Ga2B3NP4 (Cm)

Ga2B3NP4 was modelled from Ga2Al3NP4 (Cm; itself made from AlP by substitution) by replacing Al by B.

Quantum ESPRESSO relaxed the cell in PBEsol, with GBRV 1.5 ultrasoft PBEsol pseudopotentials, cutoffs of 50 Ry for the orbitals and 400 Ry for the density, and Gaussian smearing of 0.1 eV. A copy was also relaxed with the machine-learned potential SevenNet-0.

Computing times, on virtual CPUs of a shared server
Method | k-points | One run
PBEsol (Quantum ESPRESSO) | 9×9×9 | 2 min on 16 CPUs
SevenNet-0 | n/a | under 1 s on 1 CPU
One run is the wall time to compute the 10-atom cell from scratch, at fixed geometry with those k-points, plus any analysis of its bands, orbitals and charges, which differs between methods.

A machine-learned potential finds that this structure, once disturbed, distorts and gains at least 108 meV per atom. The density of states is a broadened average over interpolated bands, and can be 20% or more from the value at the Fermi level itself. The formation energy's elemental references include orthorhombic P.

The crystal is monoclinic (Cm). Its primitive cell in JSON:
{"lattice_angstrom": [[-3.3053, 0.0, 0.0], [1.6526, -2.6985, 4.7291], [1.6526, 5.5595, 4.9463]], "species": ["N", "B", "B", "B", "P", "P", "P", "P", "Ga", "Ga"], "fractional": [[0.7984, 0.1258, 0.471], [0.3801, 0.1868, 0.5734], [0.1796, 0.5833, 0.7759], [0.6416, 0.8532, 0.4301], [0.3653, 0.9317, 0.799], [0.2061, 0.3845, 0.0277], [0.5859, 0.5343, 0.6376], [0.0411, 0.7821, 0.3], [0.9894, 0.9837, 0.9951], [0.8124, 0.3846, 0.2402]]}

Formation energy (eV/atom): PBEsol gives −0.151, SevenNet-0 gives −0.149
Volume per atom (Å³): PBEsol gives 13.10, SevenNet-0 gives 13.13
Density of states at E_F (states/eV per atom): PBEsol gives 0.06

It has no band gap in PBEsol, and the states at the Fermi level are mainly P p and B p.

At 0 K, SevenNet-0 finds it unstable, with imaginary vibration at the zone centre (down to 141i cm⁻¹).